Computed properties of InGaBi2 (P42/nmc)

The starting structure is that of InBi (P4/nmm), with 1/2 of the In replaced by Ga in one ordered arrangement.

The geometry is from PBE (GPAW, 550 eV cutoff) under symmetry constraints. Values from the machine-learned potential SevenNet-l3i5 follow a separate relaxation.

Computing times, on virtual CPUs of a shared server
Method | k-points | One run
PBE (GPAW) | 8×8×4 | 2.9 min on 4 CPUs
rSCAN (GPAW) | 8×8×4 | 3.3 min on 8 CPUs
SevenNet-l3i5 | n/a | under 1 s on 1 CPU
One run is the wall time to compute the 8-atom cell from scratch, at fixed geometry with those k-points, plus any analysis of its bands, orbitals and charges, which differs between methods.

The density of states is a broadened average over interpolated bands, and can be 20% or more from the value at the Fermi level itself. The orbitals' densities at the program's own Fermi level add up to more than the PBE density of states. Two such values in three are over 10% too low, and some by half.

The crystal is tetragonal (P42/nmc). Its primitive cell in extended XYZ format, in Å:
8
Lattice="4.8572 0 0 0 4.8572 0 0 0 9.8675" pbc="T T T"
Ga 0 0 0
Ga 2.429 2.429 4.934
In 2.429 2.429 0
In 0 0 4.934
Bi 2.429 0 1.92
Bi 0 2.429 3.013
Bi 2.429 0 6.854
Bi 0 2.429 7.947

At 0 K, PBE finds no imaginary vibration at the zone centre. In PBE it is unstable against its elements.

Property | PBE | SevenNet-l3i5
Formation energy (eV/atom) | 0.026 | 0.053
Volume per atom (Å³) | 29.10 | 30.21
Bulk modulus (GPa) | n/a | 28
Density of states at E_F (states/eV per atom) | 0.26 | n/a
Highest phonon at Γ (cm⁻¹) | 124 | 114

It has no band gap in PBE. With 10×10×5 k-points in place of 8×8×4, PBE gives a density of states at E_F of 0.32 states/eV per atom.